MgZnHg2S4 (I-42m)

This crystal was built from MgCdHg2S4 (I-42m) by replacing Cd by Zn.

We optimised the atoms and lattice with plane-wave HSE06 in our DFT code, keeping the symmetry. For comparison we relaxed it with r2SCAN (our DFT code) and the machine-learned potential PET-OMAD-S.

Computing times, on virtual CPUs of a shared AMD EPYC server
Method | k-points | One run
HSE06 (our DFT code) | 4×4×4 | 67 s on 2 CPUs
r2SCAN (our DFT code) | 6×6×6 | 58 s on 1 CPU
GLLB-SC (GPAW) | 6×6×6 | not given
TASK (VASP) | 6×6×6 | not given
HISS (our DFT code) | 3×3×3 | 68 s on 1 CPU
PET-OMAD-S | n/a | under 1 s on 1 CPU
One run is the wall time to compute the 8-atom cell from scratch, at fixed geometry with those k-points, plus any analysis of its bands, orbitals and charges, which differs between methods. Semilocal runs correct the energies, forces and stresses of HSE06 (our DFT code) and HISS (our DFT code) for a coarse k-mesh, and a single run's time leaves them out.

Spin-orbit coupling is left out of the properties listed below, though the crystal holds Hg. The formation energy's elemental references include the S8 molecule.

The crystal is tetragonal (I-42m). Its primitive cell in JSON:
{"lattice_angstrom": [[-2.87, 2.87, 5.7059], [2.87, -2.87, 5.7059], [2.87, 2.87, -5.7059]], "species": ["Mg", "S", "S", "S", "S", "Zn", "Hg", "Hg"], "fractional": [[0.0, 0.0, 0.0], [0.8572, 0.3715, 0.0], [0.6285, 0.6285, 0.4857], [0.3715, 0.8572, 0.0], [0.1428, 0.1428, 0.5143], [0.5, 0.5, 0.0], [0.25, 0.75, 0.5], [0.75, 0.25, 0.5]]}

At 0 K, HSE06 finds no imaginary vibration at the zone centre.

Property | Method and value
Band gap (eV) | HSE06 gives 1.83, r2SCAN gives 1.23
Formation energy (eV/atom) | HSE06 gives −0.751, r2SCAN gives −0.767, PET-OMAD-S gives −0.647
Volume per atom (Å³) | HSE06 gives 23.50, r2SCAN gives 23.40, PET-OMAD-S gives 22.91
Bulk modulus (GPa) | PET-OMAD-S gives 62

In HSE06 the gap is direct. WC in the program Quantum ESPRESSO disagrees on the band gap, giving 0.72 eV. Local-orbital PBEsol in the program GPAW disagrees on the band gap, giving 0.74 eV.